Trigonal LaBiGa2O6 from first principles

This crystal was built from LaYAl2O6 (P-3m1; itself made from YAlO3 by substitution) by replacing Y by Bi, then replacing Al by Ga.

How was it computed?
We optimised the atoms and lattice with plane-wave PBE in VASP, keeping the symmetry. We then ran the hybrid PBEsol0 (our DFT code) on the result. For comparison we relaxed it with the machine-learned potential SevenNet-0.

Computing times, on virtual CPUs of a shared Intel Xeon (Granite Rapids) server
Method | k-points | One run
PBE (VASP) | 9×9×2 | not given
r2SCAN (our DFT code) | 9×9×2 | 19 s on 1 CPU
PBEsol0 (our DFT code) | 5×5×1 | 86 s on 1 CPU
SevenNet-0 | n/a | under 1 s on 1 CPU
One run is the wall time to compute the 10-atom cell from scratch, at fixed geometry with those k-points, plus any analysis of its bands, orbitals and charges, which differs between methods.

A machine-learned potential finds that this structure, once disturbed, distorts and gains at least 79 meV per atom. The PBEsol0 k-mesh misses a band edge, which was reached by a step of 0.31 eV along the PBE bands. Spin-orbit coupling is left out of the properties listed below, though the crystal holds Bi.

Where are the atoms?
The crystal is trigonal, P-3m1 (No. 164), with a = 3.755 Å, c = 11.660 Å. Its sites are O 2d (1/3, 2/3, 0.0894), 2d (1/3, 2/3, 0.4103), 2c (0, 0, 0.2504); Ga 2d (1/3, 2/3, 0.2498); Bi 1a (0, 0, 0); La 1b (0, 0, 1/2). La has 8 O at 2.41 to 2.91 Å; Ga has 5 O at 1.87 to 2.17 Å; Bi has 8 O at 2.41 to 2.92 Å.

What does the calculation predict?
Property | Method and value
Band gap (eV) | PBE gives 2.23, PBEsol0 gives 4.01
Formation energy (eV/atom) | PBE gives −2.016, SevenNet-0 gives −2.057
Volume per atom (Å³) | PBE gives 14.24, SevenNet-0 gives 14.16
Bulk modulus (GPa) | SevenNet-0 gives 144
Harmonic-mean electron mass (m_e) | PBE gives 0.542
Harmonic-mean hole mass (m_e) | PBE gives 2.43

In PBE the gap is indirect; the valence edge is mainly O p.

What is known of its stability?
At 0 K, PBE in our DFT code finds no imaginary vibration at the zone centre, though SevenNet-0 finds it unstable, with imaginary vibration in a supercell of 40 atoms (down to 68i cm⁻¹).